Relaxed structures: In3Se2S

Biaxial strain was applied to a sheet of In3Se2S in its plane. Positive strain is tensile. Only the atoms relaxed in the strained cells.

A sheet of In3Se2S, relaxed in PBEsol (Quantum ESPRESSO):
12
Lattice="10.4342 -0.0007 0 -0.7467 3.8769 0 0 0 18.4347" pbc="T T F"
Se 2.241 0.432 6.54
Se 8.938 1.721 6.526
Se 5.214 3.014 6.558
In 9.683 3.875 7.837
In 6.714 1.293 7.861
In 2.973 2.583 7.863
In 10.432 -0.001 10.613
In 6.742 1.298 10.636
In 2.949 2.578 10.64
S 2.208 0.425 11.766
S 8.973 1.728 11.761
Se 5.216 3.015 11.937

A sheet of In3Se2S, +0.5% biaxial strain in its plane, relaxed in r2SCAN (VASP):
12
Lattice="10.5871 -0.0001 0 -0.7574 3.9325 0 0 0 18.4347" pbc="T T F"
Se 9.07 1.747 6.544
Se 2.273 0.438 6.558
Se 5.291 3.058 6.576
In 9.826 3.932 7.826
In 6.813 1.312 7.85
In 3.017 2.62 7.851
In 10.586 0 10.624
In 6.841 1.318 10.649
In 2.991 2.615 10.651
S 2.24 0.431 11.746
S 9.105 1.754 11.74
Se 5.293 3.058 11.921

A sheet of In3Se2S, +0.5% biaxial strain in its plane, relaxed in PBEsol (Quantum ESPRESSO):
12
Lattice="10.4864 -0.0007 0 -0.7504 3.8962 0 0 0 18.4347" pbc="T T F"
Se 2.251 0.434 6.55
Se 8.983 1.73 6.536
Se 5.24 3.03 6.569
In 9.731 3.895 7.837
In 6.747 1.3 7.861
In 2.988 2.596 7.862
In 10.485 -0.001 10.614
In 6.777 1.305 10.637
In 2.963 2.591 10.64
S 2.219 0.427 11.756
S 9.018 1.737 11.751
Se 5.242 3.03 11.926

A sheet of In3Se2S, +1% biaxial strain in its plane, relaxed in r2SCAN (VASP):
12
Lattice="10.6398 -0.0001 0 -0.7611 3.952 0 0 0 18.4347" pbc="T T F"
Se 2.284 0.44 6.568
Se 9.115 1.755 6.555
Se 5.317 3.073 6.587
In 6.847 1.319 7.85
In 3.032 2.633 7.85
In 9.874 3.951 7.826
In 10.638 0 10.625
In 6.876 1.324 10.65
In 3.005 2.628 10.652
S 2.251 0.433 11.735
S 9.15 1.762 11.73
Se 5.319 3.074 11.91

A sheet of In3Se2S, +1% biaxial strain in its plane, relaxed in PBEsol (Quantum ESPRESSO):
12
Lattice="10.5386 -0.0007 0 -0.7541 3.9156 0 0 0 18.4347" pbc="T T F"
Se 9.028 1.739 6.547
Se 2.262 0.436 6.56
Se 5.266 3.045 6.58
In 9.779 3.914 7.836
In 6.781 1.306 7.86
In 3.002 2.609 7.861
In 10.537 -0.001 10.615
In 6.812 1.312 10.638
In 2.977 2.604 10.641
S 2.23 0.43 11.745
S 9.064 1.746 11.74
Se 5.268 3.045 11.915

A sheet of In3Se2S, +1.5% biaxial strain in its plane, relaxed in r2SCAN (VASP):
12
Lattice="10.6925 -0.0001 0 -0.7649 3.9716 0 0 0 18.4347" pbc="T T F"
Se 2.295 0.442 6.578
Se 9.16 1.764 6.565
Se 5.343 3.089 6.598
In 6.881 1.325 7.85
In 3.047 2.646 7.849
In 9.923 3.971 7.826
In 10.691 0 10.626
In 6.911 1.331 10.65
In 3.019 2.641 10.652
S 2.262 0.436 11.725
S 9.195 1.771 11.72
Se 5.345 3.089 11.899

A sheet of In3Se2S, +1.5% biaxial strain in its plane, relaxed in PBEsol (Quantum ESPRESSO):
12
Lattice="10.5908 -0.0007 0 -0.7579 3.935 0 0 0 18.4347" pbc="T T F"
Se 2.273 0.438 6.571
Se 9.072 1.747 6.557
Se 5.292 3.06 6.591
In 9.828 3.933 7.836
In 6.815 1.313 7.86
In 3.017 2.621 7.86
In 10.59 -0.001 10.616
In 6.847 1.319 10.639
In 2.99 2.616 10.641
S 2.241 0.432 11.734
S 9.109 1.754 11.73
Se 5.295 3.06 11.904
